Trigonal Ag2Cu3Ge from first principles

Ag2Cu3Ge was modelled from Mg2Cu3Ge (R-3m) by replacing Mg by Ag.

Method
We optimised the atoms and lattice with plane-wave r2SCAN, keeping the symmetry. For comparison we relaxed it with PBEsol.

Computing times, on virtual CPUs of a shared AMD EPYC server
Method | k-points | One run
r2SCAN | 9×9×9 | 54 s on 1 CPU
PBEsol | 9×9×9 | 30 s on 1 CPU
r2SCAN+SOC | 9×9×9 | 2.1 min on 6 CPUs
HSE06 | 7×7×7 | 59 s on 4 CPUs
One run is the wall time to compute the 6-atom cell from scratch, at fixed geometry with those k-points, plus any analysis of its bands, orbitals and charges, which differs between methods.

The plasma energy is the unscreened one, from the bands' slopes on the Fermi surface, which was sampled on a fine grid of its own, and not on the k-mesh. It is not the plasmon's energy, which is shifted by transitions between bands. Among metals that have been measured, Drude fits to optical data mostly come within 10% of such values for simple and noble metals. They are up to about 40% lower for transition metals and their compounds, and lower still for strongly correlated ones. The mean over directions is a root mean square. The resistivity is only the part that phonons cause in a perfect, ordered crystal, by the Boltzmann equation with harmonic phonons and no thermal expansion. In tests, half of 74 compounds measured 1.1 to 2 times r2SCAN's value, or 1.2 to 2.1 times PBEsol's, in part from their defects. A quarter measured more, carbides often several times as much, and a few about a third less than was computed. The mean over directions is the inverse of the mean conductivity, and is near a polycrystal's value.

Properties
Property | Method and value
Formation energy (eV/atom) | r2SCAN gives 0.035, PBEsol gives −0.002
Volume per atom (Å³) | r2SCAN gives 14.10, PBEsol gives 13.78
Resistivity from phonons at 300 K (mean over directions), in μΩ cm | r2SCAN gives 12.1, PBEsol gives 11.7
Drude plasma energy (mean over directions), in eV | r2SCAN gives 6.43, PBEsol gives 6.32

It has no band gap in r2SCAN. It has none in HSE06 either.

Stability
At 0 K, r2SCAN finds no imaginary vibration in a supercell of 162 atoms. In r2SCAN it is unstable against its elements.

Structure
The crystal is trigonal, R-3m (No. 166, hexagonal axes), with a = 5.006 Å, c = 11.694 Å. Its sites are Ag 6c (0, 0, 0.3769); Cu 9d (0, 1/2, 1/2); Ge 3a (0, 0, 0).